Relaxed structures: Ta2NbVO10

One point defect at a time was put into Ta2NbVO10: Nb-on-Ta antisite (site 1 of 2); Ta vacancy (site 2 of 2). The perfect cell has 28 atoms. Its lattice was held, and the atoms relaxed.

A neutral Nb-on-Ta antisite (site 1 of 2) in Ta2NbVO10 (Pm), 28-atom cell, relaxed in PBEsol:
28
Lattice="5.5796 -3.4944 -0.0589 -5.5796 -3.4944 0.0589 0.1265 3.4944 -11.8653" pbc="T T T"
O -1.449 -0.001 -10.553
O 4.13 0.001 -10.612
Ta -0.759 -1.747 -10.195
Ta -0.773 1.747 -10.182
O 0.692 -1.747 -9.119
O 0.692 1.747 -9.124
O -2.099 -1.747 -8.655
O 3.478 -1.747 -8.714
Nb 2.072 -1.747 -7.566
Nb -3.512 -1.747 -7.521
O 1.368 -3.494 -7.232
O 1.368 0 -7.232
O -2.574 -1.747 -5.875
O 3.03 -1.747 -5.941
O -1.489 -3.487 -4.361
O -1.489 -0.008 -4.361
V -1.956 -1.747 -4.193
V 3.638 -1.747 -4.241
O -3.313 -1.747 -3.259
O 2.276 -1.747 -3.336
O -0.543 -5.242 -2.824
O -0.531 -1.747 -2.82
Ta 0.881 -5.242 -1.725
Nb 0.862 -1.747 -1.707
O -3.97 -3.498 -1.381
O 1.609 -3.491 -1.44
O 0.015 -5.242 -0.04
O -0.01 -1.747 -0.041
